Relaxed structures: TiV4Mo

A uniaxial stress strained TiV4Mo along [001]. Positive strain is tensile. The atoms and the rest of the lattice relaxed, so that the only stress is the imposed one.

TiV4Mo (F-43m), -1.6% uniaxial strain along [001], relaxed in PBEsol (VASP):
{"group": "I-4m2", "cell": {"a": 4.955, "c": 6.848}, "sites": [["Mo", "2a", 0, 0, 0], ["Ti", "2c", 0, 0.5, 0.25], ["V", "8i", 0, 0.2489, 0.6257]]}

TiV4Mo (F-43m), -0.8% uniaxial strain along [001], relaxed in PBEsol (VASP):
{"group": "I-4m2", "cell": {"a": 4.937, "c": 6.904}, "sites": [["Mo", "2a", 0, 0, 0], ["Ti", "2c", 0, 0.5, 0.25], ["V", "8i", 0, 0.2494, 0.6252]]}

TiV4Mo (F-43m), +0.8% uniaxial strain along [001], relaxed in PBEsol (VASP):
{"group": "I-4m2", "cell": {"a": 4.905, "c": 7.015}, "sites": [["Mo", "2a", 0, 0, 0], ["Ti", "2d", 0, 0.5, 0.75], ["V", "8i", 0, 0.25, 0.3754]]}

TiV4Mo (F-43m), +1.6% uniaxial strain along [001], relaxed in PBEsol (VASP):
{"group": "I-4m2", "cell": {"a": 4.89, "c": 7.071}, "sites": [["Mo", "2a", 0, 0, 0], ["Ti", "2d", 0, 0.5, 0.75], ["V", "8i", 0, 0.2503, 0.3757]]}

TiV4Mo (F-43m), +1.6% uniaxial strain along [001], other dimensions held, relaxed in PBEsol (VASP):
{"group": "I-4m2", "cell": {"a": 4.921, "c": 7.071}, "sites": [["Mo", "2a", 0, 0, 0], ["Ti", "2d", 0, 0.5, 0.75], ["V", "8i", 0, 0.2502, 0.3756]]}
